Relaxed structures: Mg2Si

In Mg2Si, a fraction x of the Si atoms was replaced by Sn. Every composition used one cell of 12 atoms with 4 of these sites, and the atoms and the lattice relaxed.

Mg8SnSi3 (Pm-3m), relaxed in PBE (GPAW):
{"group": "Pm-3m", "cell": {"a": 6.469}, "sites": [["Mg", "8g", 0.2556, 0.2556, 0.2556], ["Si", "3c", 0, 0.5, 0.5], ["Sn", "1a", 0, 0, 0]]}

Mg4SnSi (P4/mmm), relaxed in PBEsol (VASP):
{"group": "P4/mmm", "cell": {"a": 4.606, "c": 6.568}, "sites": [["Mg", "4i", 0, 0.5, 0.2614], ["Si", "1d", 0.5, 0.5, 0.5], ["Sn", "1a", 0, 0, 0]]}

Mg4SnSi (P4/mmm), relaxed in LDA (CP2K):
{"group": "P4/mmm", "cell": {"a": 4.589, "c": 6.527}, "sites": [["Mg", "4i", 0, 0.5, 0.2604], ["Si", "1d", 0.5, 0.5, 0.5], ["Sn", "1a", 0, 0, 0]]}

Mg8Sn3Si (Pm-3m), relaxed in PBE (GPAW):
{"group": "Pm-3m", "cell": {"a": 6.692}, "sites": [["Mg", "8g", 0.2561, 0.2561, 0.2561], ["Si", "1b", 0.5, 0.5, 0.5], ["Sn", "3d", 0, 0, 0.5]]}
